Relaxed structures: ZrO2

The outermost plane of O on both faces of a (001) film of ZrO2 was replaced by S or Se. The film has 15 atoms in its cell. They relaxed, at the in-plane lattice that an earlier step gave it.

A (001) film of ZrO2, about 14 Å thick, relaxed in PBE (VASP):
15
Lattice="4.0323 0 0 0 4.0323 0 0 0 24.8236" pbc="T T F"
O 0 0 6.514
Zr 0 2.016 7.07
O 2.016 2.016 7.574
O 0 2.016 9.174
Zr 2.016 2.016 9.709
O 2.016 0 10.245
O 2.016 2.016 11.883
Zr 2.016 0 12.412
O 0 0 12.94
O 2.016 0 14.578
Zr 0 0 15.114
O 0 2.016 15.65
O 0 0 17.25
Zr 0 2.016 17.754
O 2.016 2.016 18.31

A (001) film of ZrO2, about 14 Å thick, with S for the outermost O, relaxed in PBE (VASP):
15
Lattice="4.0323 0 0 0 4.0323 0 0 0 24.7955" pbc="T T F"
S 0 0 5.645
Zr 0 2.016 7.009
O 2.016 2.016 7.562
O 0 2.016 9.149
Zr 2.016 2.016 9.696
O 2.016 0 10.229
O 2.016 2.016 11.871
Zr 2.016 0 12.398
O 0 0 12.924
O 2.016 0 14.567
Zr 0 0 15.1
O 0 2.016 15.647
O 0 0 17.234
Zr 0 2.016 17.787
S 2.016 2.016 19.151

A (001) film of ZrO2, about 14 Å thick, with Se for the outermost O, relaxed in PBE (VASP):
15
Lattice="4.0323 0 0 0 4.0323 0 0 0 24.7955" pbc="T T F"
Se 0 0 5.437
Zr 0 2.016 7.005
O 2.016 2.016 7.558
O 0 2.016 9.15
Zr 2.016 2.016 9.696
O 2.016 0 10.229
O 2.016 2.016 11.871
Zr 2.016 0 12.398
O 0 0 12.924
O 2.016 0 14.567
Zr 0 0 15.099
O 0 2.016 15.645
O 0 0 17.237
Zr 0 2.016 17.79
Se 2.016 2.016 19.358
